Orthorhombic Ir2CuNiAl4 from first principles

This crystal was modelled from IrCuAl2 (Cmme) by replacing 50% of the Cu by Pt in an ordered pattern, then replacing Pt by Ni.

Method
Our DFT code relaxed the cell in r2SCAN, with our DFT code's soft PAW datasets, plane waves to 500 eV, Gaussian smearing of 0.1 eV. A copy was also relaxed with the hybrid HSE06 (our DFT code) and PBEsol (our DFT code).

Computing times, on virtual CPUs of a shared AMD EPYC server
Method | k-points | One run
r2SCAN (our DFT code) | 9×9×8 | 1.8 min on 1 CPU
PBEsol (our DFT code) | 9×9×8 | 65 s on 1 CPU
TPSS (VASP) | 9×9×8 | not given
r2SCAN-L (VASP) | 9×9×8 | not given
HSE06 (our DFT code) | 7×7×7 | 64 s on 4 CPUs
One run is the wall time to compute the 8-atom cell from scratch, at fixed geometry with those k-points, plus any analysis of its bands, orbitals and charges, which differs between methods.

The properties listed below are for a state with no moment on Ni. HSE06 tends to make a metal's bands too wide and its moments too large, so a GGA is often nearer to measurement. The density of states is a broadened average over interpolated bands, and can be 20% or more from the value at the Fermi level itself.

Structure
The crystal is orthorhombic (C222). Its primitive cell in extended XYZ format, in Å:
8
Lattice="2.534 -4.0309 0 2.534 4.0309 0 0 0 5.1352" pbc="T T T"
Al 3.801 0 2.568
Al 1.267 0 2.568
Al 2.534 2.015 4.269
Al 2.534 -2.015 0.866
Ni 3.801 0 0
Cu 1.267 0 0
Ir 2.534 2.015 1.655
Ir 2.534 -2.015 3.48

Properties
Formation energy (eV/atom): r2SCAN gives −0.746, HSE06 gives −0.827, PBEsol gives −0.692
Volume per atom (Å³): r2SCAN gives 13.11, HSE06 gives 13.10, PBEsol gives 13.07
Bulk modulus (GPa): HSE06 gives 195, PBEsol gives 194
Density of states at E_F (states/eV per atom): r2SCAN gives 0.34, HSE06 gives 0.24, PBEsol gives 0.35
Shear modulus (GPa): HSE06 gives 102, PBEsol gives 96
Debye temperature from elasticity (K): HSE06 gives 454, PBEsol gives 442

It has no band gap in r2SCAN, and the states at the Fermi level are mainly Ni d, Al p and Ir d. It has none in HSE06 either.

Stability
At 0 K, r2SCAN finds no imaginary vibration at the zone centre.